Crystal record: Mg2SiGeAs4 (I-4)

This crystal was modelled from MgGeAs2 (I-42d) by replacing 50% of the Ge by Si in an ordered pattern.

r2SCAN: meta-GGA DFT (VASP), gave the structure
HSE06@PBE: hybrid DFT (GPAW), at the r2SCAN geometry
PBEsol: plane-wave DFT (VASP), relaxed for itself
SevenNet-0: machine-learned potential, relaxed for itself

Computing times, on virtual CPUs of a shared Intel Xeon server
Method | k-points | One run
r2SCAN (VASP) | 5×5×5 | not given
r2SCAN (GPAW) | 5×5×5 | 2.3 min on 4 CPUs
PBEsol (VASP) | 5×5×5 | not given
r2SCAN+rVV10 (VASP) | 5×5×5 | not given
HSE06@PBE (GPAW) | 3×3×3 | 59 s on 2 CPUs
SevenNet-0 | n/a | under 1 s on 1 CPU
One run is the wall time to compute the 8-atom cell from scratch, at fixed geometry with those k-points, plus any analysis of its bands, orbitals and charges, which differs between methods.

data_Mg2SiGeAs4
_symmetry_space_group_name_H-M 'I-4'
_symmetry_Int_Tables_number 82
_cell_length_a 5.934
_cell_length_b 5.934
_cell_length_c 10.903
_cell_angle_alpha 90
_cell_angle_beta 90
_cell_angle_gamma 90
loop_
_atom_site_label
_atom_site_fract_x
_atom_site_fract_y
_atom_site_fract_z
Mg1 0 0.5 0.25
Mg2 0 0 0
Si1 0 0 0.5
Ge1 0.5 0 0.25
As1 0.244 0.2197 0.3781

Mg has 4 As at 2.61 to 2.62 Å; Si has 4 As at 2.36 Å; Ge has 4 As at 2.44 Å.

At 0 K, PBEsol finds no imaginary vibration at the zone centre.

Band gap (eV): r2SCAN gives 1.45, HSE06@PBE gives 1.79, PBEsol gives 1.08
Formation energy (eV/atom): r2SCAN gives −0.396, PBEsol gives −0.259, SevenNet-0 gives −0.305
Volume per atom (Å³): r2SCAN gives 24.00, PBEsol gives 24.01, SevenNet-0 gives 24.80
Bulk modulus (GPa): r2SCAN gives 63, PBEsol gives 60, SevenNet-0 gives 53
Harmonic-mean electron mass (m_e): r2SCAN gives 0.524
Harmonic-mean hole mass (m_e): r2SCAN gives 0.25, PBEsol gives 0.20
Shear modulus (GPa): r2SCAN gives 31, PBEsol gives 26, SevenNet-0 gives 17

In r2SCAN the gap is indirect; the valence edge is mainly As p; the conduction edge is mainly As p and Ge s.